Crystal record: GdIr4Cu2Zn6 (Immm)

The starting structure is that of SmCu6In6 (Immm), with Sm replaced by Gd, In replaced by Zn, and the Cu on one of its sites replaced by Ir.

Method
VASP relaxed the atoms and the lattice in PBE+U, with PBE PAW potentials (Cu, Zn, Gd, Ir), a 520 eV cutoff, Gaussian smearing of 0.1 eV, U = 6 eV on Gd f and 6×6×6 k-points along the computed cell's own vectors. The spins are collinear and spin–orbit coupling is left out, so no moment has an orbital part. An atom's moment is the part within a sphere round it, so the atoms' moments needn't add up to the cell's. In a test, a search of spin orders like the one below ended with antiparallel spins for three in four known antiferromagnets, and with parallel ones for seven in eight ferromagnets.

Computing times, on virtual CPUs of a shared Intel Xeon server
Method | k-points | Work | Runs | Total CPU time
PBE+U (VASP) | 6×6×6 | 1 cell of 13 atoms, relaxed | 7 | 32 h
A total includes any relaxation, mostly from another method's geometry, and further runs for band edges, spin states, other properties or references, whose cells and meshes can differ.

The PBE+U formation energy is against the pure elements, each relaxed by the same method, and has no fitted corrections. In a test on known compounds, such values lay typically 0.05 eV per atom from measured enthalpies, and over 0.18 in one case of ten. It doesn't show whether the crystal is stable against other compounds.

Structure
The crystal is orthorhombic (Immm). Its 13-atom cell in JSON:
{"lattice_angstrom": [[-2.7834, 4.247, 4.3124], [2.7834, -4.247, 4.3124], [2.7834, 4.247, -4.3124]], "species": ["Cu", "Cu", "Zn", "Zn", "Zn", "Zn", "Zn", "Zn", "Gd", "Ir", "Ir", "Ir", "Ir"], "fractional": [[0.2306, 0.5, 0.7306], [0.7694, 0.5, 0.2694], [0.6588, 0.0, 0.6588], [0.3412, 0.0, 0.3412], [0.658, 0.658, 0.0], [0.342, 0.342, 0.0], [0.2102, 0.7102, 0.5], [0.7898, 0.2898, 0.5], [0.0, 0.0, 0.0], [0.0, 0.0, 0.5], [0.0, 0.5, 0.0], [0.5, 0.5, 0.5], [0.5, 0.0, 0.0]]}

Spin moments in μB, in the same order of atoms:
PBE+U: 0.00 0.00 0.00 0.00 0.00 0.00 0.00 0.00 6.91 −0.02 −0.02 −0.02 −0.02

Results
Property | Method and value
Net spin moment of the 13-atom cell | PBE+U gives 7.20 μB
Formation energy | PBE+U gives −0.271 eV/atom
Volume | PBE+U gives 15.69 Å³ per atom

In PBE+U the state given has parallel spins, and no gap or one of under 0.1 eV. Its spins started with sizes of 7 μB on Gd. The crystal was first relaxed from a start with parallel spins, and two other patterns of signs were then tried at that geometry. The first state is the one given. The nearest other had antiparallel spins that cancel, and lay 2 meV per atom of Gd above it. So small a difference leaves the true order open. The relaxation kept the symmetry of the atoms and their starting spins. Any distortions of under 0.02 Å were then averaged out.